Relaxed structures: Sn3Ge4Si3

In Sn3Ge4Si3, every Ge atom was replaced by C or Pb. Each began in the structure of Sn3Ge4Si3, and the atoms and the lattice relaxed within its symmetry.

Sn3Ge4Si3 (Imm2), relaxed in r2SCAN (VASP):
{"group": "Imm2", "cell": {"a": 4.152, "b": 4.153, "c": 29.44}, "sites": [["Ge", "2a", 0, 0, 0.1968], ["Ge", "2a", 0, 0, 0.6025], ["Ge", "2b", 0, 0.5, 0.6497], ["Ge", "2b", 0, 0.5, 0.8476], ["Si", "2b", 0, 0.5, 0.0576], ["Si", "2b", 0, 0.5, 0.2418], ["Si", "2b", 0, 0.5, 0.4533], ["Sn", "2a", 0, 0, 0.0054], ["Sn", "2a", 0, 0, 0.4014], ["Sn", "2a", 0, 0, 0.7939]]}

Sn3C4Si3 (Imm2), unstable to distortion according to a learned potential, relaxed in PBEsol (VASP):
{"group": "Imm2", "cell": {"a": 3.065, "b": 3.085, "c": 32.467}, "sites": [["C", "2a", 0, 0, 0.6735], ["C", "2a", 0, 0, 0.8404], ["C", "2b", 0, 0.5, 0.3666], ["C", "2b", 0, 0.5, 0.8138], ["Si", "2a", 0, 0, 0.0572], ["Si", "2a", 0, 0, 0.2809], ["Si", "2a", 0, 0, 0.401], ["Sn", "2b", 0, 0.5, 0.2164], ["Sn", "2b", 0, 0.5, 0.6282], ["Sn", "2b", 0, 0.5, 0.9719]]}

Sn3Pb4Si3 (Imm2), relaxed in PBEsol (VASP):
{"group": "Imm2", "cell": {"a": 4.415, "b": 4.445, "c": 32.834}, "sites": [["Pb", "2a", 0, 0, 0.6461], ["Pb", "2a", 0, 0, 0.8517], ["Pb", "2b", 0, 0.5, 0.4122], ["Pb", "2b", 0, 0.5, 0.7927], ["Si", "2a", 0, 0, 0.0473], ["Si", "2a", 0, 0, 0.2453], ["Si", "2a", 0, 0, 0.4588], ["Sn", "2b", 0, 0.5, 0.0032], ["Sn", "2b", 0, 0.5, 0.2017], ["Sn", "2b", 0, 0.5, 0.5911]]}
